Relaxed structures: HfTiO4

In HfTiO4, every Ti atom was replaced by V, Ge or Zr. Each began in the structure of HfTiO4, and the atoms and the lattice relaxed within its symmetry.

HfZrO4 (P-4m2), held on the lattice of HfTiO4, relaxed in PBEsol (VASP):
{"group": "P-4m2", "cell": {"a": 3.467, "c": 5.112}, "sites": [["Hf", "1c", 0.5, 0.5, 0.5], ["O", "2g", 0, 0.5, 0.2152], ["O", "2g", 0, 0.5, 0.7108], ["Zr", "1a", 0, 0, 0]]}
